Relaxed structures: Al3P2As

Biaxial strain was applied to Al3P2As in the (0001) plane. Positive strain is tensile. Indices refer to the conventional cell of the ordered crystal (P-3m1). On the cubic axes of the simpler crystal in which P and As aren't told apart, (0001) is of the type {111}. The atoms and the rest of the lattice relaxed, so that the only stress is the imposed one.

Al3P2As (P-3m1), +1% biaxial strain in the (0001) plane, relaxed in r2SCAN (VASP):
{"group": "P-3m1", "cell": {"a": 3.634, "c": 8.896}, "sites": [["Al", "1b", 0, 0, 0.5], ["Al", "2d", "1/3", "2/3", 0.8203], ["As", "1a", 0, 0, 0], ["P", "2d", "1/3", "2/3", 0.3366]]}

Al3P2As (P-3m1), +1% biaxial strain in the (0001) plane, relaxed in PBEsol (GPAW):
{"group": "P-3m1", "cell": {"a": 3.626, "c": 8.892}, "sites": [["Al", "1b", 0, 0, 0.5], ["Al", "2d", "1/3", "2/3", 0.8193], ["As", "1a", 0, 0, 0], ["P", "2d", "1/3", "2/3", 0.337]]}

Al3P2As (P-3m1), +2% biaxial strain in the (0001) plane, relaxed in r2SCAN (VASP):
{"group": "P-3m1", "cell": {"a": 3.67, "c": 8.832}, "sites": [["Al", "1b", 0, 0, 0.5], ["Al", "2d", "1/3", "2/3", 0.8211], ["As", "1a", 0, 0, 0], ["P", "2d", "1/3", "2/3", 0.3365]]}

Al3P2As (P-3m1), +2% biaxial strain in the (0001) plane, relaxed in PBEsol (GPAW):
{"group": "P-3m1", "cell": {"a": 3.662, "c": 8.807}, "sites": [["Al", "1b", 0, 0, 0.5], ["Al", "2d", "1/3", "2/3", 0.8204], ["As", "1a", 0, 0, 0], ["P", "2d", "1/3", "2/3", 0.3369]]}

Al3P2As (P-3m1), +3% biaxial strain in the (0001) plane, relaxed in r2SCAN (VASP):
{"group": "P-3m1", "cell": {"a": 3.706, "c": 8.766}, "sites": [["Al", "1b", 0, 0, 0.5], ["Al", "2d", "1/3", "2/3", 0.8219], ["As", "1a", 0, 0, 0], ["P", "2d", "1/3", "2/3", 0.3364]]}

Al3P2As (P-3m1), +3% biaxial strain in the (0001) plane, relaxed in PBEsol (GPAW):
{"group": "P-3m1", "cell": {"a": 3.698, "c": 8.727}, "sites": [["Al", "1b", 0, 0, 0.5], ["Al", "2d", "1/3", "2/3", 0.8214], ["As", "1a", 0, 0, 0], ["P", "2d", "1/3", "2/3", 0.3368]]}

Al3P2As (P-3m1), +3% biaxial strain in the (0001) plane, other dimensions held, relaxed in r2SCAN (VASP):
{"group": "P-3m1", "cell": {"a": 3.706, "c": 8.959}, "sites": [["Al", "1b", 0, 0, 0.5], ["Al", "2d", "1/3", "2/3", 0.8204], ["As", "1a", 0, 0, 0], ["P", "2d", "1/3", "2/3", 0.3364]]}

Al3P2As (P-3m1), +3% biaxial strain in the (0001) plane, other dimensions held, relaxed in PBEsol (GPAW):
{"group": "P-3m1", "cell": {"a": 3.698, "c": 8.983}, "sites": [["Al", "1b", 0, 0, 0.5], ["Al", "2d", "1/3", "2/3", 0.8191], ["As", "1a", 0, 0, 0], ["P", "2d", "1/3", "2/3", 0.3368]]}
